Relaxed structures: RbKMg2Bi2

In RbKMg2Bi2, a fraction x of the Bi atoms was replaced by Sb. Every composition used one cell of 12 atoms with 4 of these sites, and the atoms and the lattice relaxed.

RbKMg2Bi2 (P4mm), relaxed in PBEsol (VASP):
{"group": "P4mm", "cell": {"a": 4.898, "c": 8.535}, "sites": [["Bi", "1a", 0, 0, 0.4445], ["Bi", "1b", 0.5, 0.5, 0.847], ["K", "1b", 0.5, 0.5, 0.3057], ["Mg", "2c", 0, 0.5, 0.6466], ["Rb", "1a", 0, 0, 0.0002]]}

RbKMg2Bi2 (P4mm), relaxed in mBEEF (VASP):
{"group": "P4mm", "cell": {"a": 4.939, "c": 8.657}, "sites": [["Bi", "1a", 0, 0, 0.4486], ["Bi", "1b", 0.5, 0.5, 0.8411], ["K", "1b", 0.5, 0.5, 0.3073], ["Mg", "2c", 0, 0.5, 0.6461], ["Rb", "1a", 0, 0, 0.0014]]}

RbKMg2Bi2 (P4mm), relaxed in WC (SIESTA):
{"group": "P4mm", "cell": {"a": 4.905, "c": 8.599}, "sites": [["Bi", "1a", 0, 0, 0.442], ["Bi", "1b", 0.5, 0.5, 0.8494], ["K", "1b", 0.5, 0.5, 0.305], ["Mg", "2c", 0, 0.5, 0.6466], ["Rb", "1a", 0, 0, 0.0009]]}

Rb2K2Mg4Bi3Sb (I4mm), relaxed in PBEsol (VASP):
{"group": "I4mm", "cell": {"a": 6.899, "c": 16.991}, "sites": [["Bi", "2a", 0, 0, 0.7211], ["Bi", "4b", 0, 0.5, 0.4233], ["K", "4b", 0, 0.5, 0.1529], ["Mg", "8c", 0.2487, 0.2487, 0.3225], ["Rb", "2a", 0, 0, 0.002], ["Rb", "2a", 0, 0, 0.4998], ["Sb", "2a", 0, 0, 0.2251]]}

RbKMg2BiSb (Imm2), relaxed in PBEsol (VASP):
{"group": "Imm2", "cell": {"a": 6.867, "b": 6.871, "c": 16.914}, "sites": [["Bi", "2a", 0, 0, 0.2787], ["Bi", "2b", 0, 0.5, 0.5756], ["K", "2b", 0, 0.5, 0.3474], ["K", "2b", 0, 0.5, 0.8485], ["Mg", "8e", 0.2499, 0.2527, 0.1767], ["Rb", "2a", 0, 0, 0.5004], ["Rb", "2a", 0, 0, 0.9982], ["Sb", "2a", 0, 0, 0.7746], ["Sb", "2b", 0, 0.5, 0.0794]]}

RbKMg2BiSb (Imm2), relaxed in mBEEF (VASP):
{"group": "Imm2", "cell": {"a": 6.917, "b": 6.92, "c": 17.167}, "sites": [["Bi", "2a", 0, 0, 0.2765], ["Bi", "2b", 0, 0.5, 0.5786], ["K", "2b", 0, 0.5, 0.347], ["K", "2b", 0, 0.5, 0.8473], ["Mg", "8e", 0.2499, 0.2535, 0.1769], ["Rb", "2a", 0, 0, 0.4995], ["Rb", "2a", 0, 0, 0.998], ["Sb", "2a", 0, 0, 0.7725], ["Sb", "2b", 0, 0.5, 0.0823]]}

RbKMg2BiSb (Imm2), relaxed in WC (SIESTA):
{"group": "Imm2", "cell": {"a": 6.876, "b": 6.878, "c": 17.036}, "sites": [["Bi", "2a", 0, 0, 0.2799], ["Bi", "2b", 0, 0.5, 0.5744], ["K", "2b", 0, 0.5, 0.3475], ["K", "2b", 0, 0.5, 0.8488], ["Mg", "8e", 0.2499, 0.2526, 0.1767], ["Rb", "2a", 0, 0, 0.5002], ["Rb", "2a", 0, 0, 0.9976], ["Sb", "2a", 0, 0, 0.7754], ["Sb", "2b", 0, 0.5, 0.0787]]}

Rb2K2Mg4BiSb3 (I4mm), relaxed in PBEsol (VASP):
{"group": "I4mm", "cell": {"a": 6.838, "c": 16.838}, "sites": [["Bi", "2a", 0, 0, 0.7215], ["K", "4b", 0, 0.5, 0.1511], ["Mg", "8c", 0.2488, 0.2488, 0.3241], ["Rb", "2a", 0, 0, 0.0017], ["Rb", "2a", 0, 0, 0.4995], ["Sb", "2a", 0, 0, 0.2256], ["Sb", "4b", 0, 0.5, 0.4218]]}

RbKMg2Sb2 (P4mm), relaxed in PBEsol (VASP):
{"group": "P4mm", "cell": {"a": 4.815, "c": 8.379}, "sites": [["K", "1a", 0, 0, 0.3024], ["Mg", "2c", 0, 0.5, 0.6467], ["Rb", "1b", 0.5, 0.5, 0.0029], ["Sb", "1a", 0, 0, 0.8431], ["Sb", "1b", 0.5, 0.5, 0.4488]]}

RbKMg2Sb2 (P4mm), relaxed in mBEEF (VASP):
{"group": "P4mm", "cell": {"a": 4.845, "c": 8.511}, "sites": [["K", "1b", 0.5, 0.5, 0.304], ["Mg", "2c", 0, 0.5, 0.6462], ["Rb", "1a", 0, 0, 0.0038], ["Sb", "1a", 0, 0, 0.4532], ["Sb", "1b", 0.5, 0.5, 0.8372]]}

RbKMg2Sb2 (P4mm), relaxed in WC (SIESTA):
{"group": "P4mm", "cell": {"a": 4.82, "c": 8.436}, "sites": [["K", "1b", 0.5, 0.5, 0.3023], ["Mg", "2c", 0, 0.5, 0.6466], ["Rb", "1a", 0, 0, 0.0033], ["Sb", "1a", 0, 0, 0.4471], ["Sb", "1b", 0.5, 0.5, 0.8447]]}
